Relaxed structures: InGa5P6

In InGa5P6, every Ga atom was replaced by B or Al. Each began in the structure of InGa5P6, and the atoms and the lattice relaxed within its symmetry.

InGa5P6 (R3), relaxed in HSE06 (our DFT code):
{"group": "R3", "cell": {"a": 6.763, "c": 19.28}, "sites": [["Ga", "3a", 0, 0, 0.3355], ["Ga", "3a", 0, 0, 0.9984], ["Ga", "9b", 0.0046, 0.337, 0.8335], ["In", "3a", 0, 0, 0.6663], ["P", "3a", 0, 0, 0.1225], ["P", "3a", 0, 0, 0.46], ["P", "3a", 0, 0, 0.7969], ["P", "9b", 0.0194, 0.3362, 0.9566]]}

InGa5P6 (R3), relaxed in PBEsol+D3(BJ) (Quantum ESPRESSO):
{"group": "R3", "cell": {"a": 6.663, "c": 19.019}, "sites": [["Ga", "3a", 0, 0, 0.3364], ["Ga", "3a", 0, 0, 0.9982], ["Ga", "9b", 0.005, 0.3378, 0.8334], ["In", "3a", 0, 0, 0.6662], ["P", "3a", 0, 0, 0.122], ["P", "3a", 0, 0, 0.4605], ["P", "3a", 0, 0, 0.797], ["P", "9b", 0.0207, 0.3369, 0.9564]]}

InGa5P6 (R3), relaxed in SCAN (GPAW):
{"group": "R3", "cell": {"a": 6.766, "c": 19.315}, "sites": [["Ga", "3a", 0, 0, 0.0014], ["Ga", "3a", 0, 0, 0.6643], ["Ga", "9b", 0.001, 0.3299, 0.8332], ["In", "3a", 0, 0, 0.3338], ["P", "3a", 0, 0, 0.2037], ["P", "3a", 0, 0, 0.5399], ["P", "3a", 0, 0, 0.8774], ["P", "9b", 0.0028, 0.3516, 0.3767]]}

InGa5P6 (R3), relaxed in LDA (CP2K):
{"group": "R3", "cell": {"a": 6.682, "c": 19.085}, "sites": [["Ga", "3a", 0, 0, 0.0016], ["Ga", "3a", 0, 0, 0.664], ["Ga", "9b", 0.0007, 0.3292, 0.8332], ["In", "3a", 0, 0, 0.3337], ["P", "3a", 0, 0, 0.203], ["P", "3a", 0, 0, 0.5398], ["P", "3a", 0, 0, 0.8778], ["P", "9b", 0.0032, 0.3537, 0.3769]]}

InB5P6 (R3), relaxed in PBEsol (our DFT code):
{"group": "R3", "cell": {"a": 5.793, "c": 16.578}, "sites": [["B", "3a", 0, 0, 0.3373], ["B", "3a", 0, 0, 0.9969], ["B", "9b", 0.0146, 0.3406, 0.8343], ["In", "3a", 0, 0, 0.6629], ["P", "3a", 0, 0, 0.1202], ["P", "3a", 0, 0, 0.4619], ["P", "3a", 0, 0, 0.8061], ["P", "9b", 0.0647, 0.3401, 0.9538]]}

InB5P6 (R3), relaxed in r2SCAN (our DFT code):
{"group": "R3", "cell": {"a": 5.827, "c": 16.676}, "sites": [["B", "3a", 0, 0, 0.0031], ["B", "3a", 0, 0, 0.6636], ["B", "9b", 0.0063, 0.3489, 0.4988], ["In", "3a", 0, 0, 0.337], ["P", "3a", 0, 0, 0.1944], ["P", "3a", 0, 0, 0.5384], ["P", "3a", 0, 0, 0.8794], ["P", "9b", 0.0061, 0.3958, 0.3793]]}

InB5P6 (R3), relaxed in SCAN (GPAW):
{"group": "R3", "cell": {"a": 5.81, "c": 16.635}, "sites": [["B", "3a", 0, 0, 0.0034], ["B", "3a", 0, 0, 0.6634], ["B", "9b", 0.0065, 0.3487, 0.4989], ["In", "3a", 0, 0, 0.3366], ["P", "3a", 0, 0, 0.1944], ["P", "3a", 0, 0, 0.5383], ["P", "3a", 0, 0, 0.8796], ["P", "9b", 0.0064, 0.395, 0.3793]]}

InB5P6 (R3), relaxed in LDA (CP2K):
{"group": "R3", "cell": {"a": 5.759, "c": 16.487}, "sites": [["B", "3a", 0, 0, 0.003], ["B", "3a", 0, 0, 0.6629], ["B", "9b", 0.0068, 0.3481, 0.4989], ["In", "3a", 0, 0, 0.3372], ["P", "3a", 0, 0, 0.1941], ["P", "3a", 0, 0, 0.5381], ["P", "3a", 0, 0, 0.8797], ["P", "9b", 0.0065, 0.3979, 0.3795]]}

InAl5P6 (R3), relaxed in PBEsol (our DFT code):
{"group": "R3", "cell": {"a": 6.763, "c": 19.246}, "sites": [["Al", "3a", 0, 0, 0.0017], ["Al", "3a", 0, 0, 0.6643], ["Al", "9b", 0, 0.3291, 0.8334], ["In", "3a", 0, 0, 0.3334], ["P", "3a", 0, 0, 0.2024], ["P", "3a", 0, 0, 0.5398], ["P", "3a", 0, 0, 0.8776], ["P", "9b", 0.0032, 0.353, 0.3769]]}

InAl5P6 (R3), relaxed in r2SCAN (our DFT code):
{"group": "R3", "cell": {"a": 6.777, "c": 19.297}, "sites": [["Al", "3a", 0, 0, 0.3355], ["Al", "3a", 0, 0, 0.9985], ["Al", "9b", 0.0042, 0.3372, 0.8333], ["In", "3a", 0, 0, 0.6665], ["P", "3a", 0, 0, 0.1226], ["P", "3a", 0, 0, 0.4601], ["P", "3a", 0, 0, 0.7975], ["P", "9b", 0.0202, 0.3362, 0.9564]]}

InAl5P6 (R3), relaxed in PBEsol+D3(BJ) (Quantum ESPRESSO):
{"group": "R3", "cell": {"a": 6.702, "c": 19.083}, "sites": [["Al", "3a", 0, 0, 0.3361], ["Al", "3a", 0, 0, 0.9981], ["Al", "9b", 0.0001, 0.3289, 0.1665], ["In", "3a", 0, 0, 0.6666], ["P", "3a", 0, 0, 0.1221], ["P", "3a", 0, 0, 0.4604], ["P", "3a", 0, 0, 0.7976], ["P", "9b", 0.02, 0.3369, 0.9564]]}

InAl5P6 (R3), relaxed in SCAN (GPAW):
{"group": "R3", "cell": {"a": 6.764, "c": 19.267}, "sites": [["Al", "3a", 0, 0, 0.3354], ["Al", "3a", 0, 0, 0.9985], ["Al", "9b", 0.0041, 0.3372, 0.8333], ["In", "3a", 0, 0, 0.6667], ["P", "3a", 0, 0, 0.1225], ["P", "3a", 0, 0, 0.46], ["P", "3a", 0, 0, 0.7974], ["P", "9b", 0.0196, 0.3362, 0.9564]]}

InAl5P6 (R3), relaxed in LDA (CP2K):
{"group": "R3", "cell": {"a": 6.71, "c": 19.13}, "sites": [["Al", "3a", 0, 0, 0.0016], ["Al", "3a", 0, 0, 0.6643], ["Al", "9b", 0, 0.3292, 0.8334], ["In", "3a", 0, 0, 0.3333], ["P", "3a", 0, 0, 0.2024], ["P", "3a", 0, 0, 0.5399], ["P", "3a", 0, 0, 0.8776], ["P", "9b", 0.0031, 0.3536, 0.377]]}

InAl5P6 (R3), held on the lattice of InGa5P6, relaxed in HSE06 (our DFT code):
{"group": "R3", "cell": {"a": 6.763, "c": 19.28}, "sites": [["Al", "3a", 0, 0, 0.3355], ["Al", "3a", 0, 0, 0.9984], ["Al", "9b", 0.0043, 0.3373, 0.8333], ["In", "3a", 0, 0, 0.6666], ["P", "3a", 0, 0, 0.1225], ["P", "3a", 0, 0, 0.4601], ["P", "3a", 0, 0, 0.7975], ["P", "9b", 0.0199, 0.3363, 0.9564]]}

InAl5P6 (R3), held on the lattice of InGa5P6, relaxed in PBEsol (our DFT code):
{"group": "R3", "cell": {"a": 6.728, "c": 19.197}, "sites": [["Al", "3a", 0, 0, 0.3359], ["Al", "3a", 0, 0, 0.9982], ["Al", "9b", 0.0001, 0.329, 0.1666], ["In", "3a", 0, 0, 0.6668], ["P", "3a", 0, 0, 0.1221], ["P", "3a", 0, 0, 0.4602], ["P", "3a", 0, 0, 0.7976], ["P", "9b", 0.0199, 0.3367, 0.9564]]}

InAl5P6 (R3), held on the lattice of InGa5P6, relaxed in r2SCAN (our DFT code):
{"group": "R3", "cell": {"a": 6.748, "c": 19.261}, "sites": [["Al", "3a", 0, 0, 0.3356], ["Al", "3a", 0, 0, 0.9985], ["Al", "9b", 0.0043, 0.3373, 0.8334], ["In", "3a", 0, 0, 0.6666], ["P", "3a", 0, 0, 0.1224], ["P", "3a", 0, 0, 0.4601], ["P", "3a", 0, 0, 0.7975], ["P", "9b", 0.0203, 0.3363, 0.9563]]}

InAl5P6 (R3), held on the lattice of InGa5P6, relaxed in SCAN (GPAW):
{"group": "R3", "cell": {"a": 6.766, "c": 19.315}, "sites": [["Al", "3a", 0, 0, 0.0015], ["Al", "3a", 0, 0, 0.6645], ["Al", "9b", 0.0002, 0.3294, 0.8333], ["In", "3a", 0, 0, 0.3332], ["P", "3a", 0, 0, 0.2026], ["P", "3a", 0, 0, 0.54], ["P", "3a", 0, 0, 0.8775], ["P", "9b", 0.0029, 0.3529, 0.3769]]}

InAl5P6 (R3), held on the lattice of InGa5P6, relaxed in LDA (CP2K):
{"group": "R3", "cell": {"a": 6.682, "c": 19.085}, "sites": [["Al", "3a", 0, 0, 0.0016], ["Al", "3a", 0, 0, 0.6641], ["Al", "9b", 0.0043, 0.3376, 0.5], ["In", "3a", 0, 0, 0.3333], ["P", "3a", 0, 0, 0.2024], ["P", "3a", 0, 0, 0.5398], ["P", "3a", 0, 0, 0.8778], ["P", "9b", 0.0033, 0.3537, 0.377]]}
